Orthorhombic CrMn2Ir3 from first principles

CrMn2Ir3 was modelled from CrRu5 (Amm2) by replacing 60% of the Ru by Ir in an ordered pattern, then replacing Ru by Mn.

How was it computed?
Structure relaxed by r2SCAN in the program VASP. Also run on that structure: vdW-DF2 (VASP). Relaxed separately: PBEsol (GPAW) and the machine-learned potential MACE-MPA-0.

Computing times, on virtual CPUs of a shared AMD EPYC server
Method | k-points | One run
r2SCAN (VASP) | 13×9×13 | not given
PBEsol (GPAW) | 13×9×13 | 3.7 min on 8 CPUs
vdW-DF2 (VASP) | 13×9×13 | not given
MACE-MPA-0 | n/a | under 1 s on 1 CPU
One run is the wall time to compute the 6-atom cell from scratch, at fixed geometry with those k-points, plus any analysis of its bands, orbitals and charges, which differs between methods.

The properties listed below are for a state with no moment on Cr or Mn. The formation energy's elemental references include antiferromagnetic fcc Mn. vdW-DF2 is the second nonlocal van der Waals functional, made for molecules. The density of states is a broadened average over interpolated bands, and can be 20% or more from the value at the Fermi level itself. A review of the runs doubts the formation energy, density of states and volume per atom from r2SCAN (VASP), as a missing or small moment may come from starting with too little spin, or none.

Where are the atoms?
The crystal is orthorhombic (Amm2). Its primitive cell in extended XYZ format, in Å:
6
Lattice="0 -2.6573 0 4.1346 0 0 0 1.3287 6.8578" pbc="T T T"
Cr 0 -1.329 6.815
Ir 0 -1.329 2.307
Ir 0 0 4.644
Ir 2.067 -1.329 0.682
Mn 2.067 -1.329 5.345
Mn 2.067 0 3.092

What does the calculation predict?
Method | Formation energy (eV/atom) | Volume per atom (Å³) | Bulk modulus (GPa) | Density of states at E_F (states/eV per atom)
r2SCAN | 0.015 | 12.56 | n/a | 0.82
PBEsol | −0.211 | 12.41 | n/a | 0.83
MACE-MPA-0 | −0.199 | 13.20 | 191 | n/a
vdW-DF2 | n/a | n/a | n/a | 0.90

It has no band gap in r2SCAN, and the states at the Fermi level are mainly Mn d and Ir d.

What is known of its stability?
At 0 K, MACE-MPA-0 finds no imaginary vibration in a supercell of 48 atoms.